Relaxed structures: GeBi2Sb2Te7

Biaxial strain was applied to GeBi2Sb2Te7 in the (0001) plane. Positive strain is tensile. Indices refer to the conventional cell of the ordered crystal (P-3m1). The atoms and the rest of the lattice relaxed, so that the only stress is the imposed one.

GeBi2Sb2Te7 (P-3m1), +1% biaxial strain in the (0001) plane, relaxed in rev-vdW-DF2 (Quantum ESPRESSO):
{"group": "P-3m1", "cell": {"a": 4.394, "c": 23.648}, "sites": [["Bi", "2d", "1/3", "2/3", 0.587], ["Ge", "1a", 0, 0, 0], ["Sb", "2d", "1/3", "2/3", 0.8465], ["Te", "1b", 0, 0, 0.5], ["Te", "2c", 0, 0, 0.2243], ["Te", "2d", "1/3", "2/3", 0.07], ["Te", "2d", "1/3", "2/3", 0.3389]]}

GeBi2Sb2Te7 (P-3m1), +2% biaxial strain in the (0001) plane, relaxed in rev-vdW-DF2 (Quantum ESPRESSO):
{"group": "P-3m1", "cell": {"a": 4.438, "c": 23.389}, "sites": [["Bi", "2d", "1/3", "2/3", 0.5872], ["Ge", "1a", 0, 0, 0], ["Sb", "2d", "1/3", "2/3", 0.8461], ["Te", "1b", 0, 0, 0.5], ["Te", "2c", 0, 0, 0.2247], ["Te", "2d", "1/3", "2/3", 0.0702], ["Te", "2d", "1/3", "2/3", 0.3388]]}

GeBi2Sb2Te7 (P-3m1), +3% biaxial strain in the (0001) plane, relaxed in rev-vdW-DF2 (Quantum ESPRESSO):
{"group": "P-3m1", "cell": {"a": 4.481, "c": 23.134}, "sites": [["Bi", "2d", "1/3", "2/3", 0.5874], ["Ge", "1a", 0, 0, 0], ["Sb", "2d", "1/3", "2/3", 0.8458], ["Te", "1b", 0, 0, 0.5], ["Te", "2c", 0, 0, 0.225], ["Te", "2d", "1/3", "2/3", 0.0704], ["Te", "2d", "1/3", "2/3", 0.3387]]}

GeBi2Sb2Te7 (P-3m1), +3% biaxial strain in the (0001) plane, other dimensions held, relaxed in rev-vdW-DF2 (Quantum ESPRESSO):
{"group": "P-3m1", "cell": {"a": 4.481, "c": 23.911}, "sites": [["Bi", "2d", "1/3", "2/3", 0.5857], ["Ge", "1a", 0, 0, 0], ["Sb", "2d", "1/3", "2/3", 0.8483], ["Te", "1b", 0, 0, 0.5], ["Te", "2c", 0, 0, 0.2205], ["Te", "2d", "1/3", "2/3", 0.0693], ["Te", "2d", "1/3", "2/3", 0.3424]]}
